Relaxed structures: V3Mo

The outermost plane of V on both faces of a (100) film of V3Mo was replaced by Cr, Nb or Ta. The film has 24 atoms in its cell. They relaxed, at the in-plane lattice that an earlier step gave it.

A (100) film of V3Mo, about 9 Å thick ({100} on the underlying cubic axes), relaxed in PBEsol:
24
Lattice="8.4535 0 0 0 4.2557 0 0 0 20.511" pbc="T T F"
Mo 0 2.128 6.547
V 4.227 2.128 6.645
V 1.852 0 6.668
V 6.601 0 6.668
Mo 4.227 0 7.89
V 2.076 2.128 8.001
V 6.377 2.128 8.001
V 0 0 8.129
V 4.227 2.128 9.407
V 2.129 0 9.474
V 6.325 0 9.474
Mo 0 2.128 9.568
Mo 4.227 0 10.943
V 2.098 2.128 11.037
V 6.356 2.128 11.037
V 0 0 11.104
V 4.227 2.128 12.382
V 2.15 0 12.51
V 6.303 0 12.51
Mo 0 2.128 12.621
V 2.375 2.128 13.843
V 6.079 2.128 13.843
V 0 0 13.866
Mo 4.227 0 13.964

A (100) film of V3Mo, about 9 Å thick ({100} on the underlying cubic axes), relaxed in r2SCAN:
24
Lattice="8.4535 0 0 0 4.2557 0 0 0 20.511" pbc="T T F"
Mo 0 2.128 6.472
V 1.825 0 6.61
V 6.628 0 6.61
V 4.227 2.128 6.597
Mo 4.227 0 7.861
V 2.07 2.128 7.972
V 6.383 2.128 7.972
V 0 0 8.105
V 4.227 2.128 9.39
V 2.137 0 9.469
V 6.317 0 9.469
Mo 0 2.128 9.556
Mo 4.227 0 10.955
V 2.09 2.128 11.042
V 6.363 2.128 11.042
V 0 0 11.121
V 4.227 2.128 12.406
V 2.156 0 12.539
V 6.297 0 12.539
Mo 0 2.128 12.65
V 0 0 13.914
V 2.402 2.128 13.901
V 6.052 2.128 13.901
Mo 4.227 0 14.039

A (100) film of V3Mo, about 9 Å thick ({100} on the underlying cubic axes), with Cr for the outermost V, spin-polarized, relaxed in PBEsol:
24
Lattice="8.4535 0 0 0 4.2557 0 0 0 20.4157" pbc="T T F"
Mo 0 2.128 6.587
Cr 4.227 2.128 6.602
Cr 2.082 0 6.652
Cr 6.372 0 6.652
Mo 4.227 0 7.894
V 2.073 2.128 7.943
V 6.38 2.128 7.943
V 0 0 7.971
V 4.227 2.128 9.439
V 2.133 0 9.457
V 6.32 0 9.457
Mo 0 2.128 9.503
Mo 4.227 0 10.913
V 0 0 10.977
V 2.094 2.128 10.958
V 6.36 2.128 10.958
V 4.227 2.128 12.445
V 2.153 0 12.473
V 6.3 0 12.473
Mo 0 2.128 12.522
Cr 0 0 13.814
Mo 4.227 0 13.829
Cr 2.145 2.128 13.763
Cr 6.308 2.128 13.763

A (100) film of V3Mo, about 9 Å thick ({100} on the underlying cubic axes), with Cr for the outermost V, spin-polarized, relaxed in r2SCAN (doubtful):
24
Lattice="8.4535 0 0 0 4.2557 0 0 0 20.4157" pbc="T T F"
Cr 2.098 0 6.444
Cr 6.356 0 6.444
Cr 4.227 2.128 6.428
Mo 0 2.128 6.518
Mo 4.227 0 7.877
V 2.046 2.128 7.927
V 6.407 2.128 7.927
V 0 0 7.956
V 2.149 0 9.449
V 6.305 0 9.449
V 4.227 2.128 9.412
Mo 0 2.128 9.504
Mo 4.227 0 10.911
V 0 0 11.003
V 2.078 2.128 10.966
V 6.375 2.128 10.966
V 2.18 0 12.489
V 6.273 0 12.489
Mo 0 2.128 12.539
V 4.227 2.128 12.459
Mo 4.227 0 13.897
Cr 0 0 13.988
Cr 2.129 2.128 13.972
Cr 6.324 2.128 13.972

A (100) film of V3Mo, about 9 Å thick ({100} on the underlying cubic axes), with Nb for the outermost V, relaxed in PBEsol:
24
Lattice="8.4535 0 0 0 4.2557 0 0 0 20.4157" pbc="T T F"
Nb 1.741 0 6.341
Nb 6.713 0 6.341
Mo 0 2.128 6.351
Nb 4.227 2.128 6.422
Mo 4.227 0 7.872
V 2.067 2.128 7.954
V 6.387 2.128 7.954
V 0 0 8.103
V 2.131 0 9.438
V 6.322 0 9.438
V 4.227 2.128 9.352
Mo 0 2.128 9.482
Mo 4.227 0 10.934
V 2.096 2.128 10.978
V 6.358 2.128 10.978
V 0 0 11.064
V 4.227 2.128 12.312
V 2.16 0 12.461
V 6.293 0 12.461
Mo 0 2.128 12.544
Nb 0 0 13.994
Mo 4.227 0 14.065
Nb 2.486 2.128 14.075
Nb 5.968 2.128 14.075

A (100) film of V3Mo, about 9 Å thick ({100} on the underlying cubic axes), with Nb for the outermost V, relaxed in r2SCAN:
24
Lattice="8.4535 0 0 0 4.2557 0 0 0 20.4157" pbc="T T F"
Nb 1.736 0 6.274
Nb 6.717 0 6.274
Mo 0 2.128 6.285
Nb 4.227 2.128 6.365
Mo 4.227 0 7.844
V 2.061 2.128 7.926
V 6.392 2.128 7.926
V 0 0 8.073
V 4.227 2.128 9.339
V 2.135 0 9.433
V 6.318 0 9.433
Mo 0 2.128 9.469
Mo 4.227 0 10.947
V 2.091 2.128 10.983
V 6.362 2.128 10.983
V 0 0 11.077
V 4.227 2.128 12.343
V 2.165 0 12.49
V 6.288 0 12.49
Mo 0 2.128 12.572
Nb 0 0 14.051
Mo 4.227 0 14.131
Nb 2.491 2.128 14.142
Nb 5.963 2.128 14.142

A (100) film of V3Mo, about 9 Å thick ({100} on the underlying cubic axes), with Ta for the outermost V, relaxed in PBEsol:
24
Lattice="8.4535 0 0 0 4.2557 0 0 0 20.4157" pbc="T T F"
Ta 1.798 0 6.362
Ta 6.656 0 6.362
Mo 0 2.128 6.353
Ta 4.227 2.128 6.41
Mo 4.227 0 7.865
V 2.056 2.128 7.956
V 6.397 2.128 7.956
V 0 0 8.113
V 4.227 2.128 9.339
V 2.129 0 9.432
V 6.325 0 9.432
Mo 0 2.128 9.493
Mo 4.227 0 10.923
V 2.098 2.128 10.984
V 6.356 2.128 10.984
V 0 0 11.077
V 4.227 2.128 12.303
V 2.17 0 12.46
V 6.283 0 12.46
Mo 0 2.128 12.55
Ta 0 0 14.006
Mo 4.227 0 14.063
Ta 2.429 2.128 14.054
Ta 6.024 2.128 14.054

A (100) film of V3Mo, about 9 Å thick ({100} on the underlying cubic axes), with Ta for the outermost V, relaxed in r2SCAN:
24
Lattice="8.4535 0 0 0 4.2557 0 0 0 20.4157" pbc="T T F"
Ta 1.79 0 6.307
Ta 6.663 0 6.307
Mo 0 2.128 6.285
Ta 4.227 2.128 6.363
Mo 4.227 0 7.835
V 2.048 2.128 7.93
V 6.405 2.128 7.93
V 0 0 8.089
V 4.227 2.128 9.324
V 2.134 0 9.427
V 6.319 0 9.427
Mo 0 2.128 9.484
Mo 4.227 0 10.932
V 2.093 2.128 10.989
V 6.361 2.128 10.989
V 0 0 11.092
V 4.227 2.128 12.326
V 2.179 0 12.485
V 6.275 0 12.485
Mo 0 2.128 12.58
Ta 0 0 14.053
Mo 4.227 0 14.131
Ta 2.436 2.128 14.109
Ta 6.017 2.128 14.109
